Relaxed structures: TiVCr2N4

Hydrostatic pressure was applied to TiVCr2N4. The atoms and the lattice relaxed at each pressure.

TiVCr2N4 (Pmm2), at 1.5 GPa, spin-polarized, relaxed in PBEsol (VASP) (doubtful):
{"group": "Pmm2", "cell": {"a": 2.948, "b": 4.101, "c": 5.703}, "sites": [["Cr", "1a", 0, 0, 0.4842], ["Cr", "1d", 0.5, 0.5, 0.7574], ["N", "1b", 0, 0.5, 0.006], ["N", "1b", 0, 0.5, 0.5147], ["N", "1c", 0.5, 0, 0.2454], ["N", "1c", 0.5, 0, 0.7321], ["Ti", "1a", 0, 0, 0.9896], ["V", "1d", 0.5, 0.5, 0.2705]]}

TiVCr2N4 (Pmm2), at 3 GPa, spin-polarized, relaxed in PBEsol (VASP) (doubtful):
{"group": "Pmm2", "cell": {"a": 2.944, "b": 4.093, "c": 5.692}, "sites": [["Cr", "1a", 0, 0, 0.4842], ["Cr", "1d", 0.5, 0.5, 0.7577], ["N", "1b", 0, 0.5, 0.0062], ["N", "1b", 0, 0.5, 0.5149], ["N", "1c", 0.5, 0, 0.2454], ["N", "1c", 0.5, 0, 0.7319], ["Ti", "1a", 0, 0, 0.9894], ["V", "1d", 0.5, 0.5, 0.2704]]}

TiVCr2N4 (Pmm2), at 4.5 GPa, spin-polarized, relaxed in PBEsol (VASP) (doubtful):
{"group": "Pmm2", "cell": {"a": 2.94, "b": 4.085, "c": 5.682}, "sites": [["Cr", "1a", 0, 0, 0.4842], ["Cr", "1d", 0.5, 0.5, 0.758], ["N", "1b", 0, 0.5, 0.0064], ["N", "1b", 0, 0.5, 0.515], ["N", "1c", 0.5, 0, 0.2453], ["N", "1c", 0.5, 0, 0.7317], ["Ti", "1a", 0, 0, 0.9892], ["V", "1d", 0.5, 0.5, 0.2703]]}
